Relaxed structures from a DFT study of Fe on B's site in BN (P63/mmc)

They can include metastable forms and reference structures, such as a clean host or a free molecule. Learned potentials proposed many of the starting structures, and made any amorphous part.

A periodic cell (B47FeN48, charge -1, atomic moments summing to 3.7 μB), relaxed in r2SCAN+rVV10:
96
Lattice="3.7508 -6.4965 6.5286 -7.5016 0 6.5286 -5.001 -8.662 0" pbc="T T T"
N -3.748 -3.588 1.458
N -1.251 -3.606 1.545
B -2.507 -2.885 1.47
B -1.259 -5.052 1.595
B -0.003 -2.875 1.589
B -3.722 -9.383 1.675
B -2.476 -7.238 1.682
N -2.497 -5.77 1.668
B -3.764 -5.023 1.666
N -0.003 -1.443 1.656
B -1.285 -0.726 1.655
N -6.39 -8.017 1.882
N -3.625 -8.003 1.853
N -4.997 -5.627 1.894
Fe -5.015 -7.235 2.88
N -1.25 -9.384 4.848
N 0.002 -7.216 4.846
B -3.748 -12.273 4.9
N -4.999 -11.551 4.92
N -2.498 -11.552 4.888
B -7.503 -10.108 4.928
B -2.499 -10.11 4.89
N -8.751 -9.383 4.9
N -3.75 -9.391 4.938
B -8.757 -7.94 4.938
B -3.74 -7.948 4.923
B -1.247 -7.94 4.861
N -2.493 -7.216 4.91
B -5.002 -5.759 4.95
B -2.497 -5.773 4.909
B 0.003 -5.773 4.875
N -1.248 -5.052 4.89
N 1.253 -5.053 4.88
N -3.745 -5.047 4.933
B -6.254 -3.606 4.889
B -3.749 -3.608 4.889
B -1.247 -3.61 4.901
N -5.001 -2.887 4.866
N -2.498 -2.887 4.892
B -5.001 -1.443 4.872
B -4.998 -10.111 4.957
N -6.252 -9.389 5.003
B -6.273 -7.951 5.037
N -7.507 -7.215 5.006
N -5.004 -7.218 5.025
B -7.506 -5.769 4.961
N -6.257 -5.047 4.953
N -2.521 -10.078 8.047
B -1.257 -9.38 8.013
N 1.231 -7.956 7.985
N -1.264 -7.936 8.011
B -0.011 -7.219 8.008
N -0.041 -5.776 8.038
N -6.256 -12.274 8.116
B -7.498 -11.552 8.11
B -4.994 -11.556 8.148
N -9.98 -10.132 8.073
N -7.493 -10.111 8.107
N -5.002 -10.106 8.125
B -8.742 -9.387 8.087
B -6.246 -9.387 8.117
B -3.758 -9.372 8.084
N -8.712 -7.944 8.075
N -6.24 -7.941 8.114
N -3.758 -7.929 8.092
B -7.487 -7.218 8.103
B -5.001 -7.212 8.119
B -2.506 -7.216 8.063
N -7.5 -5.772 8.124
N -5.009 -5.771 8.126
N -2.518 -5.775 8.083
B -3.758 -5.055 8.11
B -1.269 -5.055 8.074
B -6.258 -5.047 8.125
N -6.25 -3.608 8.119
N -3.745 -3.618 8.104
B -4.993 -2.896 8.096
B -3.78 -13.738 8.214
N -3.757 -12.271 8.221
B -2.489 -11.524 8.221
B -7.503 -14.436 11.417
N -8.75 -13.715 11.405
N -6.252 -13.714 11.429
B -8.75 -12.274 11.416
B -6.254 -12.27 11.427
N -7.501 -11.548 11.399
N -5.003 -11.548 11.438
B -7.502 -10.105 11.383
B -5.002 -10.105 11.401
N -6.25 -9.383 11.37
N -3.751 -9.381 11.395
B -6.25 -7.939 11.377
B -3.751 -7.937 11.391
N -5 -7.217 11.384
N -2.499 -7.218 11.392
B -4.998 -5.774 11.408

A periodic cell (B47FeN48, charge +1), relaxed in r2SCAN+rVV10:
96
Lattice="3.7508 -6.4965 6.5286 -7.5016 0 6.5286 -5.001 -8.662 0" pbc="T T T"
N -3.651 -7.998 1.415
B -3.731 -9.423 1.576
B -2.457 -7.216 1.575
N -2.495 -5.774 1.587
B -1.24 -5.052 1.647
B -3.728 -5.023 1.584
B 0.004 -2.897 1.647
N 0.002 -1.45 1.588
B -1.265 -0.757 1.587
N -3.749 -3.593 1.696
N -1.247 -3.611 1.669
B -2.496 -2.89 1.7
N -2.513 -1.453 1.698
B -3.759 -12.266 4.892
N -5.001 -11.549 4.887
N -2.502 -11.548 4.896
B -7.498 -10.108 4.895
B -5.002 -10.103 4.88
B -2.503 -10.095 4.881
N -8.75 -9.385 4.897
N -6.25 -9.384 4.88
N -3.751 -9.383 4.87
N -1.25 -9.383 4.889
B -8.741 -7.944 4.883
B -6.248 -7.941 4.869
B -3.753 -7.938 4.869
B -1.254 -7.938 4.888
N -7.5 -7.219 4.87
N -5.001 -7.218 4.863
N -2.501 -7.218 4.879
N 0 -7.218 4.892
B -7.498 -5.776 4.874
B -5.001 -5.776 4.872
B -2.503 -5.775 4.886
B -0.01 -5.778 4.89
N -6.251 -5.053 4.875
N -3.751 -5.054 4.885
N -1.251 -5.053 4.89
N 1.249 -5.052 4.899
B -6.249 -3.612 4.887
B -3.749 -3.612 4.896
B -1.253 -3.61 4.895
N -5 -2.889 4.895
N -2.5 -2.888 4.901
B -4.992 -1.451 4.897
Fe -1.248 -13.717 7.144
N -2.599 -14.492 7.947
N -1.252 -12.157 7.945
B -3.793 -13.71 8.104
N -3.757 -12.268 8.103
B -2.526 -11.514 8.101
N -6.253 -12.272 8.19
B -7.5 -11.551 8.194
B -5.009 -11.544 8.164
N -9.985 -10.124 8.204
N -7.495 -10.11 8.195
N -5.002 -10.104 8.184
N -2.509 -10.084 8.205
B -8.739 -9.391 8.197
B -6.249 -9.384 8.189
B -3.76 -9.372 8.2
B -1.253 -9.373 8.217
N -8.728 -7.947 8.2
N -6.245 -7.942 8.197
N -3.755 -7.934 8.204
N -1.258 -7.935 8.225
B -7.486 -7.219 8.198
B -5.001 -7.215 8.196
B -2.507 -7.215 8.21
B -0.011 -7.221 8.22
N -7.498 -5.776 8.19
N -5.002 -5.774 8.204
N -2.509 -5.774 8.214
N -0.023 -5.778 8.21
B -6.25 -5.054 8.192
B -3.754 -5.055 8.198
B -1.265 -5.051 8.205
N -6.248 -3.612 8.191
N -3.746 -3.615 8.21
B -4.994 -2.901 8.202
N -6.249 -13.714 11.427
B -6.243 -12.267 11.417
N -7.5 -11.548 11.425
N -5 -11.549 11.408
B -7.502 -10.097 11.414
B -5.001 -10.106 11.412
N -6.252 -9.384 11.412
N -3.75 -9.385 11.417
B -6.259 -7.944 11.416
B -3.75 -7.95 11.425
N -5.001 -7.22 11.428
N -2.5 -7.221 11.435
B -7.467 -14.457 11.469
B -8.752 -12.232 11.464
B -5.035 -5.794 11.466
N -8.752 -13.715 11.671

A periodic cell (B47FeN48, charge +1, atomic moments summing to 1.8 μB), relaxed in r2SCAN+rVV10:
96
Lattice="3.7508 -6.4965 6.5286 -7.5016 0 6.5286 -5.001 -8.662 0" pbc="T T T"
N -3.755 -3.6 1.541
B -2.5 -2.89 1.543
N -2.514 -1.452 1.539
B -2.474 -7.207 1.64
N -2.496 -5.769 1.615
B -3.732 -5.033 1.616
B -1.242 -5.049 1.59
N -1.252 -3.609 1.572
B 0.003 -2.901 1.598
N 0 -1.454 1.638
B -1.26 -0.755 1.623
B -3.736 -9.431 1.679
N -6.334 -7.99 1.72
N -3.663 -8.001 1.83
N -5.009 -5.676 1.785
Fe -5.024 -7.212 2.632
N -4.999 -7.216 4.772
B -3.749 -12.275 4.905
N -2.5 -11.551 4.912
N -5 -11.548 4.909
B -7.508 -10.109 4.905
B -5 -10.113 4.923
B -2.494 -10.113 4.914
N -8.751 -9.383 4.896
N -6.251 -9.385 4.915
N -3.749 -9.385 4.929
N -1.25 -9.385 4.897
B -6.277 -7.955 4.911
B -3.722 -7.956 4.917
B -8.761 -7.942 4.904
B -1.241 -7.944 4.9
N -7.502 -7.217 4.909
N -2.497 -7.218 4.918
N 0.001 -7.217 4.885
B -7.51 -5.77 4.913
B -2.494 -5.771 4.915
B 0.003 -5.774 4.891
B -5 -5.741 4.924
N -6.252 -5.051 4.914
N -1.25 -5.053 4.898
N 1.252 -5.054 4.896
N -3.749 -5.05 4.917
B -6.255 -3.599 4.901
B -3.75 -3.6 4.905
B -1.249 -3.61 4.901
N -5.001 -2.887 4.894
N -2.499 -2.887 4.901
B -5.003 -1.442 4.893
N -6.255 -12.27 8.134
B -7.503 -11.55 8.13
B -5.016 -11.537 8.15
N -9.987 -10.123 8.121
N -7.5 -10.107 8.125
N -5.006 -10.098 8.13
N -2.512 -10.084 8.102
B -8.743 -9.389 8.124
B -6.255 -9.38 8.126
B -3.762 -9.368 8.112
B -1.256 -9.372 8.085
N -8.744 -7.943 8.113
N -6.25 -7.938 8.111
N -3.758 -7.93 8.104
N -1.257 -7.935 8.083
B -7.495 -7.217 8.117
B -5.004 -7.211 8.125
B -2.506 -7.213 8.105
B -0.009 -7.217 8.082
N -7.502 -5.777 8.123
N -5.005 -5.771 8.124
N -2.504 -5.773 8.115
N -0.013 -5.773 8.097
B -6.254 -5.054 8.13
B -3.753 -5.056 8.128
B -1.26 -5.049 8.116
N -6.249 -3.613 8.13
N -3.747 -3.615 8.126
B -4.994 -2.903 8.123
B -3.78 -13.701 8.154
N -3.763 -12.26 8.188
B -2.53 -11.515 8.177
B -7.505 -14.437 11.427
N -8.751 -13.715 11.425
N -6.253 -13.715 11.433
B -8.751 -12.275 11.432
B -6.254 -12.272 11.427
N -7.502 -11.55 11.427
N -5.001 -11.549 11.428
B -7.5 -10.108 11.416
B -5.003 -10.104 11.416
N -6.251 -9.384 11.407
N -3.752 -9.382 11.419
B -6.25 -7.941 11.409
B -3.751 -7.937 11.416
N -5.001 -7.219 11.413
N -2.499 -7.219 11.423
B -4.999 -5.776 11.424

A periodic cell (B47FeN48, charge +1, atomic moments summing to 3.6 μB), relaxed in r2SCAN+rVV10:
96
Lattice="3.7508 -6.4965 6.5286 -7.5016 0 6.5286 -5.001 -8.662 0" pbc="T T T"
N -3.752 -3.589 1.549
B -2.495 -2.89 1.55
N -2.504 -1.447 1.544
N -2.514 -5.787 1.633
B -1.257 -5.063 1.598
B -3.744 -5.025 1.633
N -1.253 -3.619 1.577
B 0.001 -2.909 1.591
N 0.009 -1.463 1.618
B -1.244 -0.761 1.603
B -3.712 -9.449 1.653
N -6.35 -7.989 1.73
B -2.471 -7.236 1.655
N -3.648 -8.043 1.813
N -5.037 -5.634 1.786
Fe -5.038 -7.226 2.626
N -4.997 -7.216 4.782
B -3.75 -12.273 4.901
N -2.501 -11.552 4.908
N -5.001 -11.547 4.907
B -7.51 -10.109 4.912
B -4.999 -10.111 4.926
B -2.492 -10.113 4.915
N -8.752 -9.382 4.898
N -6.252 -9.385 4.926
N -3.747 -9.386 4.935
N -1.248 -9.385 4.894
B -6.276 -7.954 4.924
B -3.722 -7.956 4.918
B -8.761 -7.941 4.913
B -1.239 -7.945 4.902
N -7.502 -7.218 4.925
N -2.495 -7.219 4.926
N 0.002 -7.216 4.883
B -7.507 -5.77 4.922
B -2.496 -5.773 4.92
B 0.002 -5.774 4.889
B -5 -5.742 4.92
N -1.252 -5.053 4.9
N 1.251 -5.053 4.893
N -6.252 -5.05 4.929
N -3.749 -5.048 4.927
B -6.255 -3.6 4.907
B -3.751 -3.599 4.91
B -1.249 -3.61 4.902
N -5.002 -2.886 4.895
N -2.499 -2.887 4.903
B -5.004 -1.442 4.891
B -3.791 -13.682 8.142
N -6.255 -12.264 8.133
B -7.505 -11.552 8.132
B -5.018 -11.53 8.134
N -9.975 -10.148 8.109
N -7.494 -10.111 8.126
N -5.004 -10.091 8.126
N -2.52 -10.058 8.091
B -8.739 -9.4 8.119
B -6.253 -9.379 8.127
B -3.767 -9.352 8.108
B -1.255 -9.362 8.086
N -8.732 -7.953 8.111
N -6.247 -7.937 8.116
N -3.757 -7.919 8.11
N -1.246 -7.925 8.089
B -7.493 -7.221 8.119
B -5.005 -7.207 8.13
B -2.501 -7.211 8.111
B -0.001 -7.208 8.085
N -7.508 -5.78 8.128
N -5.007 -5.771 8.129
N -2.503 -5.774 8.123
N -0.016 -5.763 8.096
B -6.258 -5.059 8.132
B -3.751 -5.06 8.133
B -1.266 -5.041 8.117
N -6.251 -3.621 8.127
N -3.745 -3.625 8.129
B -4.99 -2.918 8.119
N -3.763 -12.246 8.155
B -2.537 -11.48 8.166
B -7.506 -14.437 11.423
N -8.752 -13.715 11.418
N -6.253 -13.715 11.432
B -8.75 -12.274 11.427
B -6.253 -12.272 11.426
N -7.5 -11.551 11.422
N -5 -11.55 11.428
B -7.498 -10.108 11.413
B -5.001 -10.105 11.415
N -6.25 -9.385 11.403
N -3.751 -9.382 11.418
B -6.25 -7.941 11.404
B -3.752 -7.937 11.411
N -5.001 -7.218 11.409
N -2.5 -7.218 11.417
B -4.999 -5.775 11.414

A periodic cell (B47FeN48, charge +3, atomic moments summing to 1.9 μB), relaxed in r2SCAN+rVV10:
96
Lattice="3.7508 -6.4965 6.5286 -7.5016 0 6.5286 -5.001 -8.662 0" pbc="T T T"
B -3.739 -9.435 1.638
B -2.452 -7.202 1.65
N -2.496 -5.774 1.631
B -3.714 -5.024 1.632
B -1.238 -5.048 1.6
N -3.749 -3.6 1.573
N -1.249 -3.611 1.582
B -2.493 -2.89 1.565
B 0.003 -2.903 1.591
N 0.001 -1.451 1.612
N -2.509 -1.449 1.553
B -1.257 -0.769 1.602
N -6.333 -7.983 1.726
N -3.671 -7.987 1.791
N -5.004 -5.685 1.77
Fe -5.021 -7.224 2.574
N -4.998 -7.218 4.718
B -3.75 -12.271 4.91
N -2.498 -11.551 4.919
N -5 -11.547 4.911
B -7.509 -10.111 4.917
B -4.999 -10.11 4.915
B -2.492 -10.112 4.914
N -8.753 -9.384 4.91
N -6.252 -9.384 4.909
N -3.746 -9.385 4.91
N -1.246 -9.385 4.903
B -6.28 -7.957 4.891
B -3.719 -7.957 4.891
B -8.761 -7.944 4.911
B -1.24 -7.944 4.904
N -7.503 -7.22 4.902
N -2.496 -7.22 4.905
N 0.002 -7.217 4.897
B -7.504 -5.773 4.905
B -2.497 -5.772 4.911
B -0.001 -5.774 4.901
B -5 -5.74 4.888
N -1.252 -5.052 4.905
N 1.249 -5.051 4.909
N -6.251 -5.049 4.9
N -3.751 -5.049 4.907
B -6.254 -3.599 4.907
B -3.752 -3.6 4.916
B -1.252 -3.608 4.912
N -5.002 -2.885 4.907
N -2.501 -2.886 4.917
B -5.006 -1.442 4.906
B -3.803 -13.693 8.136
N -6.257 -12.27 8.123
N -3.763 -12.262 8.14
B -7.506 -11.55 8.128
B -5.023 -11.536 8.123
N -9.994 -10.119 8.129
N -7.506 -10.105 8.129
N -5.005 -10.099 8.121
N -2.511 -10.092 8.107
B -8.746 -9.387 8.133
B -6.256 -9.382 8.125
B -3.764 -9.368 8.112
B -1.255 -9.376 8.101
N -8.736 -7.939 8.134
N -6.247 -7.942 8.119
N -3.756 -7.931 8.108
N -1.252 -7.94 8.092
B -7.483 -7.213 8.129
B -5.004 -7.211 8.127
B -2.504 -7.216 8.107
B -0.01 -7.218 8.089
N -7.502 -5.774 8.131
N -5.003 -5.771 8.128
N -2.509 -5.776 8.116
N -0.017 -5.772 8.096
B -6.25 -5.055 8.133
B -3.754 -5.052 8.129
B -1.271 -5.048 8.111
N -6.253 -3.614 8.13
N -3.752 -3.611 8.131
B -5 -2.904 8.13
B -2.542 -11.515 8.153
B -7.503 -14.437 11.436
N -8.752 -13.716 11.442
N -6.252 -13.715 11.441
B -8.75 -12.273 11.437
B -6.252 -12.272 11.43
N -7.5 -11.551 11.433
N -4.998 -11.551 11.428
B -7.497 -10.108 11.423
B -5.001 -10.106 11.423
N -6.249 -9.384 11.419
N -3.752 -9.381 11.43
B -6.25 -7.94 11.42
B -3.753 -7.938 11.426
N -5.002 -7.217 11.429
N -2.502 -7.217 11.435
B -5.003 -5.774 11.432

A periodic cell (B47FeN48, charge -3, atomic moments summing to 2 μB), relaxed in r2SCAN+rVV10:
96
Lattice="3.7508 -6.4965 6.5286 -7.5016 0 6.5286 -5.001 -8.662 0" pbc="T T T"
N -3.751 -3.597 1.474
B -2.512 -2.883 1.488
N -2.514 -1.453 1.472
B -1.268 -5.056 1.608
N -1.254 -3.607 1.56
B -0.006 -2.869 1.604
B -3.732 -9.363 1.71
B -2.511 -7.248 1.717
N -2.498 -5.772 1.703
B -3.786 -5.046 1.712
N -0.005 -1.446 1.693
B -1.276 -0.693 1.7
N -6.351 -7.994 1.942
N -3.66 -7.996 1.917
N -5.005 -5.654 1.966
Fe -5 -7.221 3.215
B -6.235 -7.926 4.798
B -3.768 -7.931 4.792
B -5.004 -5.797 4.799
B -3.746 -12.276 4.915
N -4.994 -11.562 4.928
N -2.499 -11.555 4.899
B -7.487 -10.105 4.885
B -5.001 -10.113 4.924
B -2.513 -10.105 4.891
N -8.751 -9.384 4.862
N -6.25 -9.404 4.92
N -3.75 -9.407 4.916
N -1.252 -9.382 4.85
B -8.748 -7.931 4.898
B -1.257 -7.93 4.867
N -7.524 -7.206 4.927
N -2.48 -7.207 4.904
N 0.008 -7.216 4.861
B -7.51 -5.77 4.928
B -2.493 -5.772 4.908
B 0.006 -5.774 4.895
N 1.258 -5.057 4.898
N -6.272 -5.04 4.927
N -3.732 -5.044 4.915
N -1.236 -5.05 4.91
B -6.255 -3.619 4.888
B -3.745 -3.622 4.881
B -1.246 -3.61 4.909
N -5.001 -2.887 4.86
N -2.495 -2.891 4.888
B -4.994 -1.447 4.863
N -4.998 -7.22 5.176
N -2.513 -10.081 8.045
B -1.253 -9.381 8.015
N -1.262 -7.933 8.007
B -2.506 -7.218 8.041
B -0.004 -7.217 8.014
N -0.03 -5.775 8.044
N -6.251 -12.272 8.106
B -7.496 -11.553 8.084
N -9.985 -10.126 8.058
N -7.494 -10.112 8.081
N -5.001 -10.105 8.11
B -8.748 -9.385 8.066
B -6.246 -9.387 8.084
B -3.751 -9.377 8.062
N -8.727 -7.944 8.067
N -6.244 -7.943 8.092
N -3.757 -7.932 8.074
B -7.496 -7.222 8.079
B -5.003 -7.216 8.07
N -7.501 -5.775 8.115
N -5.005 -5.773 8.101
N -2.514 -5.774 8.067
B -6.258 -5.051 8.099
B -3.757 -5.053 8.078
B -1.258 -5.056 8.065
N -6.253 -3.611 8.109
N -3.748 -3.613 8.08
B -5 -2.889 8.076
B -4.983 -11.558 8.152
B -3.748 -13.745 8.259
N -3.756 -12.269 8.262
B -2.473 -11.535 8.266
B -7.501 -14.438 11.43
N -8.75 -13.715 11.414
N -6.259 -13.71 11.424
B -8.755 -12.273 11.431
B -6.259 -12.268 11.431
N -7.508 -11.547 11.408
N -5.016 -11.539 11.444
B -7.512 -10.102 11.394
B -5.007 -10.101 11.415
N -6.257 -9.38 11.383
N -3.757 -9.379 11.407
B -6.251 -7.937 11.395
B -3.75 -7.94 11.406
N -4.999 -7.217 11.401
N -2.5 -7.219 11.401
B -4.995 -5.774 11.429

A periodic cell (B47FeN48, charge -2, atomic moments summing to 2.9 μB), relaxed in r2SCAN+rVV10:
96
Lattice="3.7508 -6.4965 6.5286 -7.5016 0 6.5286 -5.001 -8.662 0" pbc="T T T"
N -3.75 -3.591 1.466
B -2.508 -2.885 1.478
N -2.516 -1.456 1.466
B -1.268 -5.056 1.607
N -1.251 -3.608 1.557
B -0.005 -2.87 1.609
B -3.719 -9.38 1.741
B -2.49 -7.247 1.74
N -2.503 -5.775 1.712
B -3.776 -5.028 1.723
N -0.002 -1.441 1.714
B -1.286 -0.714 1.726
N -6.388 -8.017 2.005
N -3.626 -8.014 1.977
N -5.004 -5.619 1.999
Fe -5 -7.217 3.069
N -1.253 -9.383 4.844
N -5.001 -2.888 4.849
B -3.748 -12.274 4.91
N -4.997 -11.558 4.92
N -2.499 -11.554 4.893
B -7.494 -10.105 4.876
B -5 -10.113 4.924
B -2.509 -10.106 4.884
N -8.751 -9.383 4.853
N -6.249 -9.399 4.925
N -3.752 -9.398 4.919
B -8.747 -7.935 4.886
B -6.242 -7.935 4.881
B -3.762 -7.934 4.865
B -1.255 -7.935 4.859
N -7.514 -7.208 4.926
N -2.488 -7.21 4.903
N 0.003 -7.216 4.853
B -7.509 -5.77 4.921
B -5 -5.786 4.872
B -2.494 -5.772 4.904
B 0.004 -5.774 4.886
N -1.241 -5.051 4.899
N 1.255 -5.055 4.894
N -6.265 -5.046 4.922
N -3.736 -5.046 4.915
B -6.254 -3.616 4.875
B -3.747 -3.616 4.87
B -1.247 -3.61 4.897
N -2.496 -2.889 4.872
B -4.997 -1.446 4.852
N -5.001 -7.218 5.154
N -2.519 -10.079 8.042
B -1.257 -9.381 8.006
N -1.261 -7.935 7.993
B -2.505 -7.216 8.037
B -0.007 -7.217 8.004
N -0.031 -5.773 8.036
N -6.253 -12.273 8.102
B -7.496 -11.552 8.083
N -9.981 -10.133 8.066
N -7.492 -10.111 8.078
N -5.002 -10.106 8.107
B -8.744 -9.387 8.069
B -6.245 -9.385 8.087
B -3.756 -9.372 8.063
N -8.72 -7.945 8.067
N -6.243 -7.94 8.094
N -3.756 -7.929 8.074
B -7.492 -7.219 8.081
B -5.001 -7.214 8.086
N -7.503 -5.772 8.114
N -5.009 -5.772 8.107
N -2.515 -5.773 8.059
B -3.759 -5.056 8.081
B -1.261 -5.056 8.057
B -6.259 -5.048 8.107
N -6.253 -3.608 8.114
N -3.745 -3.617 8.079
B -4.995 -2.896 8.079
B -4.989 -11.557 8.151
B -3.766 -13.743 8.279
N -3.756 -12.27 8.27
B -2.485 -11.521 8.278
B -7.501 -14.436 11.414
N -8.751 -13.716 11.415
N -6.254 -13.713 11.412
B -8.753 -12.273 11.423
B -6.257 -12.27 11.422
N -7.505 -11.547 11.401
N -5.012 -11.543 11.433
B -7.508 -10.102 11.386
B -5.005 -10.103 11.404
N -6.254 -9.381 11.374
N -3.754 -9.38 11.395
B -6.252 -7.938 11.385
B -3.749 -7.939 11.395
N -5 -7.218 11.393
N -2.499 -7.218 11.388
B -4.998 -5.776 11.42

A periodic cell (B47FeN48, atomic moments summing to 1 μB), relaxed in r2SCAN+rVV10:
96
Lattice="3.7508 -6.4965 6.5286 -7.5016 0 6.5286 -5.001 -8.662 0" pbc="T T T"
N -3.641 -8.004 1.426
B -3.727 -9.409 1.587
B -2.467 -7.226 1.588
N -2.496 -5.775 1.595
B -3.742 -5.028 1.6
N 0.002 -1.449 1.594
B -1.267 -0.742 1.6
B -1.25 -5.055 1.653
N -3.748 -3.59 1.734
N -1.246 -3.612 1.681
B -2.497 -2.889 1.728
B 0.001 -2.887 1.651
N -2.515 -1.455 1.734
B -3.757 -12.268 4.864
N -5.001 -11.549 4.883
N -2.502 -11.547 4.858
B -7.5 -10.106 4.905
B -5.003 -10.104 4.883
B -2.503 -10.099 4.878
N -8.751 -9.384 4.905
N -6.251 -9.383 4.892
N -3.752 -9.383 4.88
N -1.25 -9.384 4.896
B -8.744 -7.942 4.883
B -6.248 -7.939 4.879
B -3.752 -7.939 4.88
B -1.253 -7.939 4.9
N -7.5 -7.218 4.88
N -5 -7.219 4.885
N -2.5 -7.218 4.895
N 0 -7.218 4.902
B -7.498 -5.775 4.878
B -5 -5.777 4.884
B -2.502 -5.776 4.898
B -0.007 -5.776 4.89
N -6.25 -5.054 4.886
N -3.75 -5.054 4.901
N -1.251 -5.052 4.9
N 1.247 -5.052 4.864
B -6.25 -3.613 4.894
B -3.75 -3.612 4.908
B -1.252 -3.608 4.9
N -5.001 -2.889 4.908
N -2.501 -2.888 4.913
B -4.996 -1.449 4.899
Fe -1.248 -13.716 7.078
N -2.607 -14.498 7.954
N -1.251 -12.147 7.95
B -3.781 -13.72 8.113
N -3.757 -12.268 8.105
B -2.511 -11.52 8.112
N -6.252 -12.27 8.191
B -7.499 -11.552 8.199
B -5.001 -11.549 8.166
N -9.981 -10.129 8.225
N -7.493 -10.111 8.206
N -5.003 -10.105 8.191
N -2.513 -10.08 8.234
B -8.741 -9.39 8.216
B -6.248 -9.384 8.199
B -3.76 -9.373 8.215
B -1.253 -9.376 8.249
N -8.721 -7.948 8.224
N -6.244 -7.942 8.207
N -3.755 -7.932 8.214
B -7.487 -7.216 8.21
B -5.001 -7.216 8.2
B -2.505 -7.216 8.223
B -0.008 -7.219 8.248
N -7.498 -5.773 8.193
N -5.002 -5.774 8.198
N -2.51 -5.775 8.217
N -0.028 -5.777 8.233
B -6.251 -5.053 8.191
B -3.754 -5.055 8.197
B -1.264 -5.051 8.215
N -6.252 -3.614 8.191
N -3.746 -3.615 8.208
B -4.996 -2.901 8.209
N -1.259 -7.935 8.251
B -7.48 -14.45 11.39
N -8.752 -13.715 11.444
N -6.247 -13.714 11.393
B -6.246 -12.269 11.392
B -8.752 -12.246 11.383
N -7.499 -11.547 11.389
N -5 -11.549 11.404
B -7.501 -10.101 11.414
B -5 -10.107 11.415
N -6.251 -9.384 11.422
N -3.75 -9.384 11.417
B -6.256 -7.943 11.419
B -3.75 -7.947 11.403
N -5.001 -7.222 11.398
N -2.499 -7.222 11.403
B -5.023 -5.787 11.388

A periodic cell (B47FeN48, atomic moments summing to 2.8 μB), relaxed in r2SCAN+rVV10:
96
Lattice="3.7508 -6.4965 6.5286 -7.5016 0 6.5286 -5.001 -8.662 0" pbc="T T T"
N -3.753 -3.598 1.534
B -2.501 -2.887 1.544
N -2.521 -1.453 1.538
B -2.455 -7.234 1.636
N -2.487 -5.775 1.638
B -3.733 -5.038 1.636
B -1.245 -5.048 1.603
N -1.248 -3.604 1.589
B 0 -2.877 1.617
B -3.717 -9.398 1.655
N 0.001 -1.436 1.673
B -1.273 -0.73 1.674
N -6.387 -7.987 1.847
N -3.62 -7.999 1.774
N -5.013 -5.656 1.8
Fe -4.986 -7.183 2.733
B -3.748 -12.275 4.893
N -5 -11.551 4.905
N -2.5 -11.551 4.889
B -7.506 -10.108 4.905
B -5.001 -10.113 4.92
B -2.496 -10.111 4.889
N -8.751 -9.384 4.891
N -6.252 -9.386 4.934
N -3.75 -9.388 4.916
N -1.25 -9.384 4.867
B -3.729 -7.952 4.93
B -8.759 -7.941 4.915
B -1.243 -7.942 4.881
N -5.002 -7.217 4.888
N -2.495 -7.216 4.919
N 0.002 -7.219 4.868
B -7.511 -5.772 4.949
B -2.493 -5.773 4.922
B 0.004 -5.776 4.882
N -3.749 -5.052 4.947
N -1.248 -5.053 4.897
N 1.252 -5.054 4.882
B -6.254 -3.602 4.92
B -3.75 -3.604 4.913
B -1.249 -3.61 4.899
N -5.001 -2.888 4.897
N -2.5 -2.888 4.898
B -5.003 -1.442 4.886
B -6.276 -7.951 4.951
N -7.507 -7.216 4.957
B -5.003 -5.746 4.979
N -6.255 -5.05 4.968
N -6.26 -12.272 8.114
B -7.502 -11.552 8.111
B -5.011 -11.549 8.13
N -9.977 -10.129 8.08
N -7.49 -10.112 8.101
N -5.005 -10.105 8.115
N -2.516 -10.088 8.082
B -8.735 -9.391 8.086
B -6.248 -9.384 8.11
B -3.763 -9.376 8.099
B -1.258 -9.38 8.071
N -8.708 -7.948 8.074
N -6.24 -7.94 8.106
N -3.759 -7.935 8.1
N -1.267 -7.94 8.065
B -7.482 -7.215 8.102
B -5.002 -7.213 8.122
B -2.511 -7.216 8.093
B -0.016 -7.222 8.07
N -7.496 -5.771 8.125
N -5.007 -5.772 8.122
N -2.518 -5.776 8.101
N -0.044 -5.78 8.073
B -3.759 -5.053 8.12
B -1.274 -5.053 8.093
B -6.254 -5.046 8.131
N -6.252 -3.606 8.131
N -3.748 -3.616 8.111
B -4.994 -2.897 8.107
B -3.801 -13.723 8.19
N -3.773 -12.269 8.175
B -2.532 -11.528 8.177
B -7.504 -14.437 11.418
N -8.751 -13.716 11.405
N -6.252 -13.715 11.425
B -8.751 -12.275 11.413
B -6.255 -12.272 11.423
N -7.502 -11.55 11.405
N -5.003 -11.548 11.437
B -7.502 -10.108 11.395
B -5.003 -10.104 11.416
N -6.252 -9.384 11.391
N -3.751 -9.383 11.42
B -6.248 -7.94 11.395
B -3.751 -7.938 11.408
N -5 -7.219 11.397
N -2.5 -7.219 11.406
B -4.998 -5.775 11.411
